Relaxed structures: MnAl12

In MnAl12, one Mn atom in 4 was replaced by Nb, Ru or Ta. All runs used one cell of 52 atoms, in which the atoms and the lattice relaxed.

MnAl12 (Im-3), relaxed in r2SCAN-L (VASP):
{"group": "Im-3", "cell": {"a": 7.387}, "sites": [["Al", "24g", 0, 0.304, 0.1866], ["Mn", "2a", 0, 0, 0]]}

Nb substituting for Mn in MnAl12 (Im-3), 1 in 4, relaxed in r2SCAN (our DFT code):
{"group": "Fm-3", "cell": {"a": 14.937}, "sites": [["Al", "48h", 0, 0.0922, 0.3476], ["Al", "48h", 0, 0.0953, 0.1559], ["Al", "96i", 0.0995, 0.2494, 0.3425], ["Mn", "4b", 0, 0, 0.5], ["Mn", "8c", 0.25, 0.25, 0.25], ["Nb", "4a", 0, 0, 0]]}

Nb substituting for Mn in MnAl12 (Im-3), 1 in 4, relaxed in PBEsol (our DFT code):
{"group": "Fm-3", "cell": {"a": 14.944}, "sites": [["Al", "48h", 0, 0.0919, 0.3472], ["Al", "48h", 0, 0.0946, 0.1562], ["Al", "96i", 0.0989, 0.2495, 0.3421], ["Mn", "4b", 0, 0, 0.5], ["Mn", "8c", 0.25, 0.25, 0.25], ["Nb", "4a", 0, 0, 0]]}

Nb substituting for Mn in MnAl12 (Im-3), 1 in 4, relaxed in r2SCAN-L (VASP):
{"group": "Fm-3", "cell": {"a": 14.881}, "sites": [["Al", "48h", 0, 0.0925, 0.3475], ["Al", "48h", 0, 0.0959, 0.156], ["Al", "96i", 0.0997, 0.2494, 0.3431], ["Mn", "4b", 0, 0, 0.5], ["Mn", "8c", 0.25, 0.25, 0.25], ["Nb", "4a", 0, 0, 0]]}

Nb substituting for Mn in MnAl12 (Im-3), 1 in 4, relaxed in HSE06 (our DFT code):
{"group": "Fm-3", "cell": {"a": 14.957}, "sites": [["Al", "48h", 0, 0.0919, 0.3472], ["Al", "48h", 0, 0.0947, 0.156], ["Al", "96i", 0.0992, 0.2495, 0.3422], ["Mn", "4b", 0, 0, 0.5], ["Mn", "8c", 0.25, 0.25, 0.25], ["Nb", "4a", 0, 0, 0]]}

Ru substituting for Mn in MnAl12 (Im-3), 1 in 4, relaxed in r2SCAN (our DFT code):
{"group": "Fm-3", "cell": {"a": 14.852}, "sites": [["Al", "48h", 0, 0.0931, 0.3485], ["Al", "48h", 0, 0.0941, 0.1547], ["Al", "96i", 0.0981, 0.2498, 0.3429], ["Mn", "4b", 0, 0, 0.5], ["Mn", "8c", 0.25, 0.25, 0.25], ["Ru", "4a", 0, 0, 0]]}

Ru substituting for Mn in MnAl12 (Im-3), 1 in 4, relaxed in PBEsol (our DFT code):
{"group": "Fm-3", "cell": {"a": 14.866}, "sites": [["Al", "48h", 0, 0.0929, 0.3483], ["Al", "48h", 0, 0.0939, 0.1549], ["Al", "96i", 0.0978, 0.2498, 0.3427], ["Mn", "4b", 0, 0, 0.5], ["Mn", "8c", 0.25, 0.25, 0.25], ["Ru", "4a", 0, 0, 0]]}

Ru substituting for Mn in MnAl12 (Im-3), 1 in 4, relaxed in r2SCAN-L (VASP):
{"group": "Fm-3", "cell": {"a": 14.799}, "sites": [["Al", "48h", 0, 0.0938, 0.3487], ["Al", "48h", 0, 0.0944, 0.1548], ["Al", "96i", 0.0982, 0.2499, 0.3434], ["Mn", "4b", 0, 0, 0.5], ["Mn", "8c", 0.25, 0.25, 0.25], ["Ru", "4a", 0, 0, 0]]}

Ru substituting for Mn in MnAl12 (Im-3), 1 in 4, relaxed in HSE06 (our DFT code):
{"group": "Fm-3", "cell": {"a": 14.87}, "sites": [["Al", "48h", 0, 0.093, 0.3484], ["Al", "48h", 0, 0.094, 0.155], ["Al", "96i", 0.0979, 0.2498, 0.3427], ["Mn", "4b", 0, 0, 0.5], ["Mn", "8c", 0.25, 0.25, 0.25], ["Ru", "4a", 0, 0, 0]]}

Ta substituting for Mn in MnAl12 (Im-3), 1 in 4, relaxed in r2SCAN (our DFT code):
{"group": "Fm-3", "cell": {"a": 14.937}, "sites": [["Al", "48h", 0, 0.0922, 0.3476], ["Al", "48h", 0, 0.0954, 0.1556], ["Al", "96i", 0.0995, 0.2494, 0.3425], ["Mn", "4b", 0, 0, 0.5], ["Mn", "8c", 0.25, 0.25, 0.25], ["Ta", "4a", 0, 0, 0]]}

Ta substituting for Mn in MnAl12 (Im-3), 1 in 4, relaxed in PBEsol (our DFT code):
{"group": "Fm-3", "cell": {"a": 14.944}, "sites": [["Al", "48h", 0, 0.0919, 0.3473], ["Al", "48h", 0, 0.0947, 0.1561], ["Al", "96i", 0.0989, 0.2494, 0.3421], ["Mn", "4b", 0, 0, 0.5], ["Mn", "8c", 0.25, 0.25, 0.25], ["Ta", "4a", 0, 0, 0]]}

Ta substituting for Mn in MnAl12 (Im-3), 1 in 4, relaxed in r2SCAN-L (VASP):
{"group": "Fm-3", "cell": {"a": 14.891}, "sites": [["Al", "48h", 0, 0.0925, 0.3476], ["Al", "48h", 0, 0.0961, 0.1558], ["Al", "96i", 0.0998, 0.2494, 0.3432], ["Mn", "4b", 0, 0, 0.5], ["Mn", "8c", 0.25, 0.25, 0.25], ["Ta", "4a", 0, 0, 0]]}

Ta substituting for Mn in MnAl12 (Im-3), 1 in 4, relaxed in HSE06 (our DFT code):
{"group": "Fm-3", "cell": {"a": 14.958}, "sites": [["Al", "48h", 0, 0.0919, 0.3472], ["Al", "48h", 0, 0.0949, 0.1559], ["Al", "96i", 0.0992, 0.2495, 0.3422], ["Mn", "4b", 0, 0, 0.5], ["Mn", "8c", 0.25, 0.25, 0.25], ["Ta", "4a", 0, 0, 0]]}
